Relaxed structures: Ag2CuIn2

Biaxial strain was applied to Ag2CuIn2 in the (010) plane. Positive strain is tensile. Indices refer to the conventional cell of the ordered crystal (C2/m). The atoms and the rest of the lattice relaxed, so that the only stress is the imposed one.

Ag2CuIn2 (C2/m), relaxed in r2SCAN (VASP):
{"group": "C2/m", "cell": {"a": 10.9, "b": 3.029, "c": 7.245, "beta": 128.49}, "sites": [["Ag", "4i", 0.247, 0.5, 0.1707], ["Cu", "2d", 0, 0.5, 0.5], ["In", "4i", 0.0589, 0, 0.259]]}

Ag2CuIn2 (C2/m), relaxed in PBEsol (VASP):
{"group": "C2/m", "cell": {"a": 10.674, "b": 3.026, "c": 7.273, "beta": 129.76}, "sites": [["Ag", "4i", 0.2433, 0.5, 0.1632], ["Cu", "2d", 0, 0.5, 0.5], ["In", "4i", 0.064, 0, 0.2652]]}

Ag2CuIn2 (C2/m), relaxed in LDA (SIESTA):
{"group": "C2/m", "cell": {"a": 10.616, "b": 2.988, "c": 7.211, "beta": 130.15}, "sites": [["Ag", "4i", 0.2434, 0.5, 0.1618], ["Cu", "2d", 0, 0.5, 0.5], ["In", "4i", 0.0653, 0, 0.2664]]}

Ag2CuIn2 (C2/m), -1.5% biaxial strain in the (010) plane, relaxed in r2SCAN (VASP):
{"group": "C2/m", "cell": {"a": 10.735, "b": 3.068, "c": 7.136, "beta": 128.48}, "sites": [["Ag", "4i", 0.2466, 0.5, 0.1698], ["Cu", "2d", 0, 0.5, 0.5], ["In", "4i", 0.0608, 0, 0.2608]]}

Ag2CuIn2 (C2/m), -1.5% biaxial strain in the (010) plane, relaxed in PBEsol (VASP):
{"group": "C2/m", "cell": {"a": 10.514, "b": 3.067, "c": 7.163, "beta": 129.76}, "sites": [["Ag", "4i", 0.2428, 0.5, 0.1622], ["Cu", "2d", 0, 0.5, 0.5], ["In", "4i", 0.0655, 0, 0.2669]]}

Ag2CuIn2 (C2/m), -1.5% biaxial strain in the (010) plane, relaxed in LDA (SIESTA):
{"group": "C2/m", "cell": {"a": 10.457, "b": 3.032, "c": 7.103, "beta": 130.14}, "sites": [["Ag", "4i", 0.2427, 0.5, 0.1607], ["Cu", "2d", 0, 0.5, 0.5], ["In", "4i", 0.0668, 0, 0.268]]}

Ag2CuIn2 (C2/m), +1.5% biaxial strain in the (010) plane, relaxed in r2SCAN (VASP):
{"group": "C2/m", "cell": {"a": 11.062, "b": 2.989, "c": 7.353, "beta": 128.48}, "sites": [["Ag", "4i", 0.2474, 0.5, 0.1715], ["Cu", "2d", 0, 0.5, 0.5], ["In", "4i", 0.0573, 0, 0.2574]]}

Ag2CuIn2 (C2/m), +1.5% biaxial strain in the (010) plane, relaxed in PBEsol (VASP):
{"group": "C2/m", "cell": {"a": 10.835, "b": 2.984, "c": 7.381, "beta": 129.76}, "sites": [["Ag", "4i", 0.2437, 0.5, 0.1641], ["Cu", "2d", 0, 0.5, 0.5], ["In", "4i", 0.0622, 0, 0.2635]]}

Ag2CuIn2 (C2/m), +1.5% biaxial strain in the (010) plane, relaxed in LDA (SIESTA):
{"group": "C2/m", "cell": {"a": 10.776, "b": 2.947, "c": 7.319, "beta": 130.14}, "sites": [["Ag", "4i", 0.2441, 0.5, 0.1628], ["Cu", "2d", 0, 0.5, 0.5], ["In", "4i", 0.0637, 0, 0.2649]]}

Ag2CuIn2 (C2/m), +3% biaxial strain in the (010) plane, relaxed in r2SCAN (VASP):
{"group": "C2/m", "cell": {"a": 11.226, "b": 2.946, "c": 7.462, "beta": 128.48}, "sites": [["Ag", "4i", 0.2476, 0.5, 0.172], ["Cu", "2d", 0, 0.5, 0.5], ["In", "4i", 0.0557, 0, 0.256]]}

Ag2CuIn2 (C2/m), +3% biaxial strain in the (010) plane, relaxed in PBEsol (VASP):
{"group": "C2/m", "cell": {"a": 10.995, "b": 2.94, "c": 7.49, "beta": 129.76}, "sites": [["Ag", "4i", 0.2443, 0.5, 0.165], ["Cu", "2d", 0, 0.5, 0.5], ["In", "4i", 0.0601, 0, 0.2616]]}

Ag2CuIn2 (C2/m), +3% biaxial strain in the (010) plane, relaxed in LDA (SIESTA):
{"group": "C2/m", "cell": {"a": 10.935, "b": 2.906, "c": 7.427, "beta": 130.14}, "sites": [["Ag", "4i", 0.2448, 0.5, 0.1638], ["Cu", "2d", 0, 0.5, 0.5], ["In", "4i", 0.0618, 0, 0.2629]]}

Ag2CuIn2 (C2/m), +3% biaxial strain in the (010) plane, other dimensions held, relaxed in r2SCAN (VASP):
{"group": "C2/m", "cell": {"a": 11.226, "b": 3.029, "c": 7.462, "beta": 128.48}, "sites": [["Ag", "4i", 0.2492, 0.5, 0.1738], ["Cu", "2d", 0, 0.5, 0.5], ["In", "4i", 0.0558, 0, 0.2562]]}

Ag2CuIn2 (C2/m), +3% biaxial strain in the (010) plane, other dimensions held, relaxed in PBEsol (VASP):
{"group": "C2/m", "cell": {"a": 10.995, "b": 3.026, "c": 7.49, "beta": 129.76}, "sites": [["Ag", "4i", 0.2457, 0.5, 0.1663], ["Cu", "2d", 0, 0.5, 0.5], ["In", "4i", 0.0612, 0, 0.2627]]}

Ag2CuIn2 (C2/m), +3% biaxial strain in the (010) plane, other dimensions held, relaxed in LDA (SIESTA):
{"group": "C2/m", "cell": {"a": 10.935, "b": 2.988, "c": 7.427, "beta": 130.14}, "sites": [["Ag", "4i", 0.2462, 0.5, 0.1649], ["Cu", "2d", 0, 0.5, 0.5], ["In", "4i", 0.0627, 0, 0.2637]]}
